Monoclinic Mn2VO4 from first principles

Mn2VO4 was modelled from Zn2VO4 (C2/m) by replacing Zn by Mn.

We optimised the atoms and lattice with plane-wave PBEsol in our DFT code, keeping the symmetry. We then ran PBEsol+U (VASP; U = 4 eV on V d, U = 3.9 eV on Mn d, U = 5 eV on Zn d) on the result.

Computing times, on virtual CPUs of a shared AMD EPYC server
Method | k-points | One run
PBEsol (our DFT code) | 13×8×13 | 65 s on 2 CPUs
PBEsol+U (VASP) | 13×8×13 | not given
r2SCAN (our DFT code) | 13×8×13 | 72 s on 2 CPUs
rMS-RPBEl (VASP) | 13×8×13 | not given
HISS (our DFT code) | 12×8×12 | 66 s on 16 CPUs
HSE06 (our DFT code) | 12×8×12 | 67 s on 16 CPUs
One run is the wall time to compute the 7-atom cell from scratch, at fixed geometry with those k-points, plus any analysis of its bands, orbitals and charges, which differs between methods.

The formation energy's elemental references include antiferromagnetic fcc Mn. Bulk Mn2VO4 was computed with parallel spins. At its relaxed geometry under PBEsol, one antiparallel start ends about 60 meV per magnetic atom lower, so the moment, gap and stability given are not the ground state's.

Property | Method and value
Band gap (eV) | PBEsol gives 0.00, PBEsol+U gives 0.83
Formation energy (eV/atom) | PBEsol gives −1.691
Spin moment per atom (μB) | PBEsol gives 1.57, PBEsol+U gives 1.57
Volume per atom (Å³) | PBEsol gives 11.76

It has no band gap in PBEsol. The machine-learned potential MACE-MPA-0 disagrees on the volume per atom, giving 13.04 Å³. r2SCAN in our DFT code disagrees on the formation energy, giving −2.171 eV/atom. PBEsol+DMFT in the program w2dynamics has no result, as its self-consistent loop didn't settle.

At 0 K, PBEsol finds no imaginary vibration at the zone centre.

The crystal is monoclinic (C2/m). Its primitive cell in JSON:
{"lattice_angstrom": [[0.0, 3.1123, 0.0], [-1.7616, 0.0, 4.7132], [5.6191, -1.5561, -0.0178]], "species": ["O", "O", "O", "O", "V", "Mn", "Mn"], "fractional": [[0.1573, 0.3151, 0.3145], [0.8427, 0.6849, 0.6855], [0.4487, 0.1869, 0.8975], [0.5513, 0.8131, 0.1025], [0.0, 0.0, 0.0], [0.3526, 0.4347, 0.7052], [0.6474, 0.5653, 0.2948]]}